Relaxed structures: LiAuS2

The amount of P in LiAuS2 was varied, by putting it in place of one S atom in cells of 36, 24 and 16 atoms. In each cell the atoms and the lattice relaxed.

LiAuS2 (C2/m), relaxed in r2SCAN (VASP):
{"group": "C2/m", "cell": {"a": 7.536, "b": 3.518, "c": 6.575, "beta": 117.95}, "sites": [["Au", "2c", 0, 0, 0.5], ["Li", "2a", 0, 0, 0], ["S", "4i", 0.1204, 0.5, 0.7716]]}

LiAuS2 (C2/m), relaxed in MS1 (VASP):
{"group": "C2/m", "cell": {"a": 7.632, "b": 3.517, "c": 6.622, "beta": 118.78}, "sites": [["Au", "2c", 0, 0, 0.5], ["Li", "2a", 0, 0, 0], ["S", "4i", 0.1231, 0.5, 0.769]]}

P substituting for S in LiAuS2 (C2/m), 5.56% P, spin-polarized, relaxed in PBEsol (GPAW) (doubtful):
36
Lattice="7.0607 -1.7896 -5.4848 3.1944 7.1388 -5.4859 4.5368 7.146 5.5085" pbc="T T T"
Au 8.647 1.757 -8.186
Au 8.679 5.355 -8.219
S 8.751 3.566 -6.66
S 8.704 7.149 -6.653
S 12.544 8.954 -6.632
Li 7.039 1.759 -5.473
Li 7.116 5.178 -5.516
Li 10.93 7.174 -5.502
Li 10.918 10.667 -5.455
S 5.398 -0.003 -4.31
S 5.383 3.542 -4.345
S 9.292 5.36 -4.3
P 5.616 7.152 -4.328
S 13.124 10.702 -4.252
S 9.248 8.942 -4.25
Au 5.457 5.34 -2.802
Au 5.449 8.953 -2.791
Au 5.459 1.78 -2.749
Au 9.313 3.576 -2.737
Au 9.315 7.138 -2.716
Au 9.316 10.734 -2.674
S 5.537 7.142 -1.289
S 5.526 3.546 -1.163
S 9.349 5.341 -1.152
S 1.652 1.739 -1.097
S 9.368 8.919 -1.149
S 9.387 12.538 -1.079
Li 3.914 1.983 -0.027
Li 11.533 5.336 -0.037
Li 3.907 5.381 -0.005
Li 7.7 7.13 0.024
Li 7.683 10.679 0.036
S 2.196 3.611 1.154
S 6.079 5.371 1.236
S 6.052 8.918 1.231
Au 6.139 7.144 2.807

P substituting for S in LiAuS2 (C2/m), 8.33% P, spin-polarized, relaxed in PBEsol (GPAW) (doubtful):
24
Lattice="-7.7248 0 -0.0023 -0.6617 5.3837 -5.4756 -0.6617 -5.3837 -5.4756" pbc="T T T"
P -6.595 0 -9.691
Au -6.795 -1.842 -8.188
Au -2.942 0 -8.25
Au -6.795 1.842 -8.188
S -2.849 -1.803 -6.693
S -6.722 0 -6.725
S -2.849 1.803 -6.693
S -6.781 -3.676 -6.517
S -6.781 3.676 -6.517
Li -4.51 -3.354 -5.534
Li -8.372 -1.794 -5.471
Li -4.531 0 -5.481
Li -8.372 1.794 -5.471
Li -4.51 3.354 -5.534
S -2.336 -3.575 -4.326
S -6.172 -1.756 -4.264
S -2.31 0 -4.341
S -6.172 1.756 -4.264
S -2.336 3.575 -4.326
Au -2.271 -1.781 -2.769
Au -2.271 1.781 -2.769
Au -6.124 0 -2.676
S -2.292 0 -1.197
Li -0.094 0 -0.083

P substituting for S in LiAuS2 (C2/m), 12.5% P, spin-polarized, relaxed in PBEsol (GPAW):
16
Lattice="0 7.1603 0 3.1751 3.5801 -5.4455 -7.7504 0 -0.0521" pbc="T T T"
Li 3.123 7.16 -5.389
P -2.191 3.58 -4.365
S -2.373 7.16 -4.382
S 1.493 5.367 -4.203
S 1.493 8.954 -4.203
Au -2.299 5.389 -2.825
Au -2.299 8.932 -2.825
Au -6.182 3.58 -2.675
Au -6.156 7.16 -2.709
S -2.171 3.58 -1.316
S -2.292 7.16 -1.173
S -6.11 1.747 -1.115
S -6.11 5.413 -1.115
Li -3.792 1.89 -0.108
Li -3.792 5.27 -0.108
Li -0.119 7.16 -0.023

P substituting for S in LiAuS2 (C2/m), 12.5% P, spin-polarized, relaxed in r2SCAN (VASP):
16
Lattice="0 7.0823 0 2.9661 3.5412 -5.7469 -7.4949 0 -0.2034" pbc="T T T"
Li -4.529 7.082 -5.895
S -2.37 7.082 -4.577
P -2.535 3.541 -4.472
S 1.361 5.322 -4.399
S 1.361 8.842 -4.399
Au -5.995 3.541 -3.037
Au -2.262 5.332 -2.991
Au -5.988 7.082 -3.027
Au -2.262 8.833 -2.991
S -5.867 1.769 -1.455
S -2.092 3.541 -1.467
S -5.867 5.313 -1.455
S -2.224 7.082 -1.304
Li -3.661 1.9 -0.195
Li -3.661 5.183 -0.195
Li -0.098 7.082 -0.201
